Relaxed structures: BaCaBiBr

A uniaxial stress strained BaCaBiBr along [1-100]. Positive strain is tensile. Indices refer to the conventional cell of the ordered crystal (R-3m). The atoms and the rest of the lattice relaxed, so that the only stress is the imposed one.

BaCaBiBr (R-3m), -1.5% uniaxial strain along [1-100], relaxed in r2SCAN (VASP):
{"group": "C2/m", "cell": {"a": 9.05, "b": 5.337, "c": 13.482, "beta": 102.87}, "sites": [["Ba", "4i", 0.1088, 0, 0.3245], ["Bi", "4i", 0.114, 0.5, 0.8387], ["Br", "4i", 0.1979, 0, 0.5857], ["Ca", "4i", 0.198, 0.5, 0.0888]]}

BaCaBiBr (R-3m), -1.5% uniaxial strain along [1-100], relaxed in PBEsol (VASP):
{"group": "C2/m", "cell": {"a": 8.958, "b": 5.283, "c": 13.199, "beta": 103.03}, "sites": [["Ba", "4i", 0.109, 0, 0.326], ["Bi", "4i", 0.1131, 0.5, 0.8363], ["Br", "4i", 0.1984, 0, 0.5866], ["Ca", "4i", 0.1984, 0.5, 0.0898]]}

BaCaBiBr (R-3m), -3% uniaxial strain along [1-100], relaxed in r2SCAN (VASP):
{"group": "C2/m", "cell": {"a": 8.912, "b": 5.37, "c": 13.534, "beta": 102.59}, "sites": [["Ba", "4i", 0.1091, 0, 0.3244], ["Bi", "4i", 0.115, 0.5, 0.839], ["Br", "4i", 0.2007, 0, 0.5852], ["Ca", "4i", 0.1998, 0.5, 0.0882]]}

BaCaBiBr (R-3m), -3% uniaxial strain along [1-100], relaxed in PBEsol (VASP):
{"group": "C2/m", "cell": {"a": 8.822, "b": 5.316, "c": 13.254, "beta": 102.77}, "sites": [["Ba", "4i", 0.1093, 0, 0.3259], ["Bi", "4i", 0.1141, 0.5, 0.8365], ["Br", "4i", 0.2012, 0, 0.5859], ["Ca", "4i", 0.2003, 0.5, 0.0891]]}

BaCaBiBr (R-3m), -4.5% uniaxial strain along [1-100], relaxed in r2SCAN (VASP):
{"group": "C2/m", "cell": {"a": 8.774, "b": 5.404, "c": 13.591, "beta": 102.35}, "sites": [["Ba", "4i", 0.1092, 0, 0.3243], ["Bi", "4i", 0.1161, 0.5, 0.8393], ["Br", "4i", 0.2039, 0, 0.5846], ["Ca", "4i", 0.2018, 0.5, 0.0876]]}

BaCaBiBr (R-3m), -4.5% uniaxial strain along [1-100], relaxed in PBEsol (VASP):
{"group": "C2/m", "cell": {"a": 8.685, "b": 5.349, "c": 13.314, "beta": 102.55}, "sites": [["Ba", "4i", 0.1095, 0, 0.3259], ["Bi", "4i", 0.115, 0.5, 0.8369], ["Br", "4i", 0.2043, 0, 0.5851], ["Ca", "4i", 0.2026, 0.5, 0.0884]]}

BaCaBiBr (R-3m), -4.5% uniaxial strain along [1-100], other dimensions held, relaxed in r2SCAN (VASP):
{"group": "C2/m", "cell": {"a": 8.774, "b": 5.304, "c": 13.405, "beta": 102.6}, "sites": [["Ba", "4i", 0.1087, 0, 0.3245], ["Bi", "4i", 0.1145, 0.5, 0.838], ["Br", "4i", 0.2014, 0, 0.5843], ["Ca", "4i", 0.2004, 0.5, 0.0878]]}

BaCaBiBr (R-3m), -4.5% uniaxial strain along [1-100], other dimensions held, relaxed in PBEsol (VASP):
{"group": "C2/m", "cell": {"a": 8.685, "b": 5.251, "c": 13.118, "beta": 102.75}, "sites": [["Ba", "4i", 0.1088, 0, 0.3259], ["Bi", "4i", 0.1136, 0.5, 0.8355], ["Br", "4i", 0.202, 0, 0.585], ["Ca", "4i", 0.201, 0.5, 0.0887]]}
